Relaxed structures: TiMoN2

In TiMoN2, every Ti atom was replaced by Al or V. Each began in the structure of TiMoN2, and the atoms and the lattice relaxed within its symmetry.

VMoN2 (R-3m), held on the lattice of TiMoN2, relaxed in PBEsol (VASP):
{"group": "R-3m", "cell": {"a": 2.979, "c": 14.927}, "sites": [["Mo", "3a", 0, 0, 0], ["N", "6c", 0, 0, 0.2441], ["V", "3b", 0, 0, 0.5]]}
